Relaxed structures: KGdSeTe

Biaxial strain was applied to KGdSeTe in the (0001) plane. Positive strain is tensile. Indices refer to the conventional cell of the ordered crystal (R3m). The atoms and the rest of the lattice relaxed, so that the only stress is the imposed one.

KGdSeTe (R3m), +0.75% biaxial strain in the (0001) plane, spin-polarized, relaxed in PBE (VASP):
{"group": "R3m", "cell": {"a": 4.428, "c": 23.82}, "sites": [["Gd", "3a", 0, 0, 0.0059], ["K", "3a", 0, 0, 0.4957], ["Se", "3a", 0, 0, 0.7349], ["Te", "3a", 0, 0, 0.2636]]}

KGdSeTe (R3m), +1.5% biaxial strain in the (0001) plane, spin-polarized, relaxed in PBE (VASP):
{"group": "R3m", "cell": {"a": 4.461, "c": 23.689}, "sites": [["Gd", "3a", 0, 0, 0.9941], ["K", "3a", 0, 0, 0.5043], ["Se", "3a", 0, 0, 0.2654], ["Te", "3a", 0, 0, 0.7362]]}

KGdSeTe (R3m), +2.25% biaxial strain in the (0001) plane, spin-polarized, relaxed in PBE (VASP):
{"group": "R3m", "cell": {"a": 4.494, "c": 23.554}, "sites": [["Gd", "3a", 0, 0, 0.006], ["K", "3a", 0, 0, 0.4958], ["Se", "3a", 0, 0, 0.7343], ["Te", "3a", 0, 0, 0.264]]}

KGdSeTe (R3m), +2.25% biaxial strain in the (0001) plane, other dimensions held, spin-polarized, relaxed in PBE (VASP):
{"group": "R3m", "cell": {"a": 4.494, "c": 23.956}, "sites": [["Gd", "3a", 0, 0, 0.0058], ["K", "3a", 0, 0, 0.4959], ["Se", "3a", 0, 0, 0.7337], ["Te", "3a", 0, 0, 0.2646]]}
